Relaxed structures: PbBr2

Sheets with different numbers of (0001) layers were taken from layered PbBr2, stacked as in the bulk. Each sheet stands free in vacuum, and its atoms and in-plane lattice relaxed.

PbBr2 (P63mc), relaxed in LDA (VASP):
{"group": "P6_3mc", "cell": {"a": 4.327, "c": 12.076}, "sites": [["Br", "2a", 0, 0, 0.3631], ["Br", "2b", "1/3", "2/3", 0.6371], ["Pb", "2b", "1/3", "2/3", 0.9998]]}

A sheet of PbBr2 (P63mc), 1 layer, relaxed in LDA (VASP):
3
Lattice="4.288 0 0 -2.144 3.7135 0 0 0 16.3675" pbc="T T F"
Br 2.144 1.238 6.505
Pb 0 2.476 8.184
Br 0 0 9.863

A sheet of PbBr2 (P63mc), 2 layers, relaxed in LDA (VASP):
6
Lattice="4.3028 0 0 -2.1514 3.7263 0 0 0 22.6398" pbc="T T F"
Br 2.151 1.242 6.602
Pb 0 2.484 8.271
Br 0 0 9.941
Br 0 2.484 12.698
Pb 2.151 1.242 14.371
Br 0 0 16.041

A sheet of PbBr2 (P63mc), 3 layers, relaxed in rev-vdW-DF2 (Quantum ESPRESSO):
9
Lattice="4.413 0 0 -2.2065 3.8218 0 0 0 28.9122" pbc="T T F"
Br 2.207 1.274 6.421
Pb 0 2.548 8.114
Br 0 0 9.803
Br 0 2.548 12.767
Pb 2.207 1.274 14.456
Br 0 0 16.145
Br 2.207 1.274 19.11
Pb 0 2.548 20.801
Br 0 0 22.494

A sheet of PbBr2 (P63mc), 3 layers, relaxed in LDA (VASP):
9
Lattice="4.3089 0 0 -2.1545 3.7316 0 0 0 28.9122" pbc="T T F"
Br 2.154 1.244 6.702
Pb 0 2.488 8.367
Br 0 0 10.033
Br 0 2.488 12.789
Pb 2.154 1.244 14.457
Br 0 0 16.124
Br 2.154 1.244 18.878
Pb 0 2.488 20.547
Br 0 0 22.213
